Crystal record: MnVP2O8 (P21/m)

The starting structure is Materials Project mp-1176429.

Method
VASP relaxed the atoms and the lattice in PBE+U, with PBE PAW potentials (O, P, V_pv, Mn_pv), a 520 eV cutoff, Gaussian smearing of 0.05 eV, U = 3.25 eV on V d, U = 3.9 eV on Mn d and 5×4×2 k-points along the computed cell's own vectors. r2SCAN was run once at that geometry, with no U, from the same starting spins. The spins are collinear and spin–orbit coupling is left out, so no moment has an orbital part. An atom's moment is the part within a sphere round it, so the atoms' moments needn't add up to the cell's. In a test, such moments on V to Ni lay typically 0.2 to 0.4 μB from measured ordered moments. In a test, a search of spin orders like the one below ended with antiparallel spins for three in four known antiferromagnets, and with parallel ones for seven in eight ferromagnets.

Computing times, on virtual CPUs of a shared server
Method | k-points | Work | Runs | Total CPU time
PBE+U (VASP) | 5×4×2 | 1 cell of 24 atoms, relaxed | 5 | 2.5 h
r2SCAN (VASP) | 5×4×2 | 1 cell of 24 atoms, fixed geometry | 1 | 81 min
A total includes any relaxation, mostly from another method's geometry, and further runs for band edges, spin states, other properties or references, whose cells and meshes can differ.

The PBE+U formation energy is against the pure elements, each relaxed by the same method but with no U on V or Mn. It includes the fitted corrections of Wang et al. (2021) that the Materials Project uses: −0.687 eV for each O, −1.700 eV for each V and −1.668 eV for each Mn. In a test on known compounds, such values lay typically 0.05 eV per atom from measured enthalpies, and over 0.18 in one case of ten. It doesn't show whether the crystal is stable against other compounds.

Results
Property | Method and value
Net spin moment of the 24-atom cell | PBE+U gives 12.00 μB, r2SCAN gives 12.00 μB
Formation energy | PBE+U gives −2.568 eV/atom
Volume | PBE+U gives 12.50 Å³ per atom

In PBE+U the state given has parallel spins, and a gap at the computed k-points. Its spins started with sizes of 3 μB on V and 5 μB on Mn. The crystal was first relaxed from a start with parallel spins, and two other patterns of signs were then tried at that geometry. The first state is the one given. The nearest other had antiparallel spins that cancel, and lay 6 meV per atom of Mn or V above it. So small a difference leaves the true order open. The relaxation kept the symmetry of the atoms and their starting spins. Any distortions of under 0.02 Å were then averaged out.

Structure
The crystal is monoclinic, P21/m (No. 11), with a = 4.947 Å, b = 6.035 Å, c = 10.051 Å, β = 90.8°. These and the sites are of the conventional cell, and the computed one has 24 atoms.

Element | Site | Position | Spin moment in PBE+U (μB) | Spin moment in r2SCAN (μB)
O | 2e | 0.8460, 1/4, 0.0621 | −0.06 | −0.06
O | 2e | 0.2260, 1/4, 0.8994 | 0.01 | 0.02
O | 2e | 0.3126, 1/4, 0.3495 | −0.03 | −0.03
O | 2e | 0.6380, 1/4, 0.5436 | 0.00 | 0.01
O | 4f | 0.2189, 0.5454, 0.1583 | 0.01 | 0.02
O | 4f | 0.7724, 0.0540, 0.3250 | 0.00 | 0.01
P | 2e | 0.0770, 3/4, 0.0919 | 0.01 | 0.01
P | 2e | 0.6152, 1/4, 0.3950 | 0.01 | 0.01
V | 2e | 0.0293, 1/4, 0.2216 | 1.14 | 1.20
Mn | 2e | 0.4567, 1/4, 0.7303 | 4.62 | 4.49